Relaxed structures: PtNiGe2

In PtNiGe2, every Ni atom was replaced by Co or Pd. Each began in the structure of PtNiGe2, and the atoms and the lattice relaxed within its symmetry.

PtCoGe2 (Pmc21), relaxed in PBE (VASP):
{"group": "Pmc2_1", "cell": {"a": 3.561, "b": 6.174, "c": 5.451}, "sites": [["Co", "2b", 0.5, 0.4548, 0.4956], ["Ge", "2a", 0, 0.3616, 0.1946], ["Ge", "2b", 0.5, 0.19, 0.8148], ["Pt", "2a", 0, 0.0626, 0.495]]}

PtPdGe2 (Pmc21), held on the lattice of PtNiGe2, relaxed in PBE (VASP):
{"group": "Pmc2_1", "cell": {"a": 3.598, "b": 6.06, "c": 5.61}, "sites": [["Ge", "2a", 0, 0.3359, 0.1799], ["Ge", "2b", 0.5, 0.1666, 0.8208], ["Pd", "2b", 0.5, 0.4395, 0.4919], ["Pt", "2a", 0, 0.065, 0.5074]]}
